Relaxed structures: Na3HgF6

In Na3HgF6, one Hg atom in 4 was replaced by In or Au. All runs used one cell of 40 atoms, in which the atoms and the lattice relaxed.

In substituting for Hg in Na3HgF6 (R3), 1 in 4, relaxed in r2SCAN:
{"group": "R3", "cell": {"a": 11.426, "c": 15.017}, "sites": [["F", "9b", 0.0198, 0.3447, 0.228], ["F", "9b", 0.0207, 0.6842, 0.726], ["F", "9b", 0.0224, 0.8549, 0.2289], ["F", "9b", 0.0234, 0.1868, 0.7264], ["F", "9b", 0.1454, 0.0078, 0.3871], ["F", "9b", 0.1563, 0.6783, 0.2285], ["F", "9b", 0.1572, 0.1469, 0.8951], ["F", "9b", 0.1641, 0.4778, 0.7268], ["Hg", "9b", 0.1659, 0.8326, 0.6311], ["In", "3a", 0, 0, 0.2978], ["Na", "3a", 0, 0, 0.001], ["Na", "3a", 0, 0, 0.5048], ["Na", "3a", 0, 0, 0.7916], ["Na", "9b", 0.0016, 0.4992, 0.0007], ["Na", "9b", 0.1658, 0.3345, 0.1247], ["Na", "9b", 0.1664, 0.8294, 0.8393]]}

In substituting for Hg in Na3HgF6 (R3), 1 in 4, relaxed in PBEsol:
{"group": "R3", "cell": {"a": 11.488, "c": 15.151}, "sites": [["F", "9b", 0.0205, 0.3466, 0.2282], ["F", "9b", 0.0217, 0.6848, 0.7255], ["F", "9b", 0.0222, 0.8557, 0.2292], ["F", "9b", 0.024, 0.187, 0.7257], ["F", "9b", 0.1449, 0.0076, 0.3868], ["F", "9b", 0.1541, 0.6763, 0.2285], ["F", "9b", 0.1589, 0.1463, 0.8952], ["F", "9b", 0.1635, 0.4769, 0.7263], ["Hg", "9b", 0, 0.5006, 0.2985], ["In", "3a", 0, 0, 0.2982], ["Na", "3a", 0, 0, 0.0014], ["Na", "3a", 0, 0, 0.5055], ["Na", "3a", 0, 0, 0.7911], ["Na", "9b", 0.0014, 0.4994, 0.001], ["Na", "9b", 0.1661, 0.3349, 0.124], ["Na", "9b", 0.1665, 0.8298, 0.84]]}

Au substituting for Hg in Na3HgF6 (R3), 1 in 4, relaxed in r2SCAN:
{"group": "R3", "cell": {"a": 11.476, "c": 15.157}, "sites": [["Au", "3a", 0, 0, 0.3044], ["F", "9b", 0.0011, 0.1373, 0.3771], ["F", "9b", 0.0029, 0.8623, 0.2341], ["F", "9b", 0.0099, 0.8563, 0.8996], ["F", "9b", 0.0192, 0.6826, 0.7293], ["F", "9b", 0.0236, 0.1677, 0.7141], ["F", "9b", 0.0274, 0.3343, 0.2266], ["F", "9b", 0.1523, 0.6758, 0.2235], ["F", "9b", 0.1577, 0.4751, 0.7262], ["Hg", "9b", 0.1705, 0.3429, 0.6227], ["Na", "3a", 0, 0, 0.0048], ["Na", "3a", 0, 0, 0.6092], ["Na", "3a", 0, 0, 0.8038], ["Na", "9b", 0.0099, 0.497, 0.4923], ["Na", "9b", 0.1682, 0.8293, 0.1218], ["Na", "9b", 0.1707, 0.8198, 0.3329]]}

Au substituting for Hg in Na3HgF6 (R3), 1 in 4, relaxed in PBEsol:
{"group": "R3", "cell": {"a": 11.54, "c": 15.314}, "sites": [["Au", "3a", 0, 0, 0.304], ["F", "9b", 0.0011, 0.1378, 0.3764], ["F", "9b", 0.0035, 0.8622, 0.2342], ["F", "9b", 0.0043, 0.853, 0.8987], ["F", "9b", 0.0206, 0.6837, 0.729], ["F", "9b", 0.0238, 0.1674, 0.7136], ["F", "9b", 0.028, 0.3397, 0.2254], ["F", "9b", 0.1506, 0.6755, 0.2247], ["F", "9b", 0.1564, 0.4735, 0.7259], ["Hg", "9b", 0.1704, 0.3412, 0.625], ["Na", "3a", 0, 0, 0.0047], ["Na", "3a", 0, 0, 0.6069], ["Na", "3a", 0, 0, 0.8033], ["Na", "9b", 0.011, 0.4971, 0.4938], ["Na", "9b", 0.1688, 0.8286, 0.1215], ["Na", "9b", 0.1707, 0.8204, 0.3331]]}
